Relaxed structures: Mg4IrPdIn2

Films of Mg4IrPdIn2 with (11-20) faces were cut to different thicknesses. Each has the bulk's composition, and bare surfaces. The in-plane lattice was held at the bulk's, and all atoms relaxed.

The (11-20) surface of Mg4IrPdIn2 (P-6m2), 4.6 Å film, relaxed in r2SCAN:
16
Lattice="8.3927 0 0 0 8.0249 0 0 0 15.3068" pbc="T T F"
In 0 6.124 6.041
In 4.196 7.157 6.072
Mg 1.456 1.367 6.531
Mg 6.936 1.367 6.531
Mg 2.642 4.029 6.506
Mg 5.75 4.029 6.506
Pd 4.196 1.634 7.016
Ir 0 3.719 7.158
Ir 0 7.731 8.149
Pd 4.196 5.646 8.29
Mg 2.642 0.016 8.801
Mg 5.75 0.016 8.801
Mg 1.456 5.38 8.776
Mg 6.936 5.38 8.776
In 4.196 3.144 9.235
In 0 2.112 9.266

The (11-20) surface of Mg4IrPdIn2 (P-6m2), 4.6 Å film, relaxed in PBEsol:
16
Lattice="8.3674 0 0 0 7.9906 0 0 0 15.3068" pbc="T T F"
In 0 6.102 6.049
In 4.184 7.124 6.085
Mg 1.456 1.351 6.523
Mg 6.911 1.351 6.523
Mg 2.636 4.019 6.503
Mg 5.731 4.019 6.503
Pd 4.184 1.636 7.005
Ir 0 3.696 7.148
Ir 0 7.691 8.159
Pd 4.184 5.631 8.302
Mg 2.636 0.024 8.804
Mg 5.731 0.024 8.804
Mg 1.456 5.346 8.783
Mg 6.911 5.346 8.783
In 4.184 3.129 9.222
In 0 2.107 9.258

The (11-20) surface of Mg4IrPdIn2 (P-6m2), 6.9 Å film, relaxed in r2SCAN:
24
Lattice="8.3927 0 0 0 8.0249 0 0 0 17.6136" pbc="T T F"
Mg 2.639 4.088 6.261
Mg 5.754 4.088 6.261
In 4.196 6.842 6.331
Mg 1.473 1.356 6.412
Mg 6.919 1.356 6.412
In 0 6.514 6.404
Pd 4.196 1.482 6.665
Ir 0 3.854 6.664
In 0 2.41 8.807
In 4.196 2.975 8.807
Mg 1.411 5.167 8.807
Mg 6.981 5.167 8.807
Pd 4.196 5.611 8.807
Ir 0 7.792 8.807
Mg 2.705 8.021 8.807
Mg 5.687 8.021 8.807
Pd 4.196 1.482 10.948
Ir 0 3.854 10.949
Mg 1.473 1.356 11.201
Mg 6.919 1.356 11.201
In 0 6.514 11.21
In 4.196 6.842 11.283
Mg 2.639 4.088 11.352
Mg 5.754 4.088 11.352

The (11-20) surface of Mg4IrPdIn2 (P-6m2), 6.9 Å film, relaxed in PBEsol:
24
Lattice="8.3674 0 0 0 7.9906 0 0 0 17.6136" pbc="T T F"
Mg 2.636 4.07 6.264
Mg 5.731 4.07 6.264
In 4.184 6.824 6.339
Mg 1.473 1.345 6.406
Mg 6.894 1.345 6.406
In 0 6.478 6.407
Pd 4.184 1.492 6.663
Ir 0 3.825 6.67
Mg 2.696 0.011 8.807
Mg 5.671 0.011 8.807
In 0 2.384 8.807
In 4.184 2.971 8.807
Mg 1.417 5.139 8.807
Mg 6.95 5.139 8.807
Pd 4.184 5.603 8.807
Ir 0 7.739 8.807
Ir 0 3.825 10.944
Pd 4.184 1.492 10.951
Mg 1.473 1.345 11.208
Mg 6.894 1.345 11.208
In 0 6.478 11.207
Mg 2.636 4.07 11.349
Mg 5.731 4.07 11.349
In 4.184 6.824 11.275

The (11-20) surface of Mg4IrPdIn2 (P-6m2), 9.2 Å film, relaxed in r2SCAN:
32
Lattice="8.3927 0 0 0 8.0249 0 0 0 19.9203" pbc="T T F"
Mg 2.58 4.003 5.974
Mg 5.812 4.003 5.974
In 0 6.345 6.071
In 4.196 6.678 6.437
Mg 1.448 1.362 6.56
Mg 6.945 1.362 6.56
Pd 4.196 1.349 6.654
Ir 0 3.786 6.749
Ir 0 7.829 8.354
Mg 1.493 5.312 8.501
Mg 6.9 5.312 8.501
In 4.196 3.095 8.561
Mg 2.692 0.08 8.856
Mg 5.7 0.08 8.856
In 0 2.569 9.102
Pd 4.196 5.683 9.096
Pd 4.196 1.67 10.824
In 0 6.581 10.818
Mg 2.692 4.093 11.064
Mg 5.7 4.093 11.064
Mg 1.493 1.3 11.42
Mg 6.9 1.3 11.42
In 4.196 7.107 11.36
Ir 0 3.817 11.566
Ir 0 7.798 13.172
Pd 4.196 5.362 13.267
Mg 1.448 5.374 13.36
Mg 6.945 5.374 13.36
In 4.196 2.666 13.483
In 0 2.333 13.849
Mg 2.58 8.016 13.947
Mg 5.812 8.016 13.947

The (11-20) surface of Mg4IrPdIn2 (P-6m2), 9.2 Å film, relaxed in PBEsol:
32
Lattice="8.3674 0 0 0 7.9906 0 0 0 19.9203" pbc="T T F"
In 0 6.374 6.172
Mg 2.651 4.025 6.267
Mg 5.716 4.025 6.267
In 4.184 6.823 6.267
Mg 1.454 1.382 6.54
Mg 6.913 1.382 6.54
Pd 4.184 1.466 6.66
Ir 0 3.808 6.774
Ir 0 7.854 8.447
Mg 1.451 5.262 8.636
Mg 6.917 5.262 8.636
Pd 4.184 5.496 8.713
Mg 2.692 0.025 8.774
Mg 5.676 0.025 8.774
In 4.184 2.825 8.859
In 0 2.563 9.07
In 0 6.558 10.85
Mg 2.692 4.021 11.146
Mg 5.676 4.021 11.146
In 4.184 6.82 11.061
Pd 4.184 1.5 11.207
Mg 1.451 1.267 11.285
Mg 6.917 1.267 11.285
Ir 0 3.859 11.473
Ir 0 7.804 13.146
Pd 4.184 5.461 13.261
Mg 1.454 5.377 13.381
Mg 6.913 5.377 13.381
Mg 2.651 0.029 13.654
Mg 5.716 0.029 13.654
In 0 2.379 13.748
In 4.184 2.828 13.653

The (11-20) surface of Mg4IrPdIn2 (P-6m2), 11.5 Å film, relaxed in r2SCAN:
40
Lattice="8.3927 0 0 0 8.0249 0 0 0 22.2271" pbc="T T F"
In 4.196 6.838 6.229
Mg 2.648 4.109 6.353
Mg 5.745 4.109 6.353
In 0 6.516 6.351
Mg 1.462 1.411 6.518
Mg 6.931 1.411 6.518
Pd 4.196 1.444 6.631
Ir 0 3.895 6.716
Pd 4.196 5.455 8.692
Ir 0 7.922 8.669
In 4.196 2.775 8.838
Mg 1.405 5.286 8.803
Mg 6.988 5.286 8.803
Mg 2.727 7.978 8.753
Mg 5.665 7.978 8.753
In 0 2.558 8.926
Mg 1.463 1.255 11.114
Pd 4.196 1.35 11.114
Mg 6.93 1.255 11.114
Ir 0 4.033 11.114
Mg 2.693 4.004 11.114
Mg 5.7 4.004 11.114
In 0 6.706 11.114
In 4.196 6.675 11.114
In 0 2.558 13.301
In 4.196 2.775 13.389
Mg 1.405 5.286 13.424
Mg 6.988 5.286 13.424
Pd 4.196 5.455 13.535
Mg 2.727 7.978 13.474
Mg 5.665 7.978 13.474
Ir 0 7.922 13.558
Ir 0 3.895 15.511
Pd 4.196 1.444 15.596
Mg 1.462 1.411 15.709
Mg 6.931 1.411 15.709
Mg 2.648 4.109 15.874
Mg 5.745 4.109 15.874
In 0 6.516 15.876
In 4.196 6.838 15.998

The (11-20) surface of Mg4IrPdIn2 (P-6m2), 11.5 Å film, relaxed in PBEsol:
40
Lattice="8.3674 0 0 0 7.9906 0 0 0 22.2271" pbc="T T F"
In 4.184 6.817 6.243
Mg 2.644 4.091 6.37
Mg 5.723 4.091 6.37
In 0 6.489 6.36
Mg 1.462 1.398 6.526
Mg 6.906 1.398 6.526
Pd 4.184 1.448 6.641
Ir 0 3.875 6.73
Pd 4.184 5.439 8.694
Ir 0 7.88 8.683
In 4.184 2.769 8.846
Mg 1.407 5.263 8.808
Mg 6.96 5.263 8.808
Mg 2.719 7.948 8.76
Mg 5.648 7.948 8.76
In 0 2.54 8.932
Mg 1.463 1.246 11.114
Mg 6.905 1.246 11.114
Pd 4.184 1.347 11.114
Ir 0 4.01 11.114
Mg 2.685 3.986 11.114
Mg 5.683 3.986 11.114
In 4.184 6.645 11.114
In 0 6.672 11.114
In 0 2.54 13.295
In 4.184 2.769 13.381
Mg 1.407 5.263 13.419
Mg 6.96 5.263 13.419
Pd 4.184 5.439 13.534
Ir 0 7.88 13.544
Mg 2.719 7.948 13.467
Mg 5.648 7.948 13.467
Ir 0 3.875 15.497
Pd 4.184 1.448 15.586
Mg 1.462 1.398 15.701
Mg 6.906 1.398 15.701
Mg 2.644 4.091 15.857
Mg 5.723 4.091 15.857
In 0 6.489 15.867
In 4.184 6.817 15.984
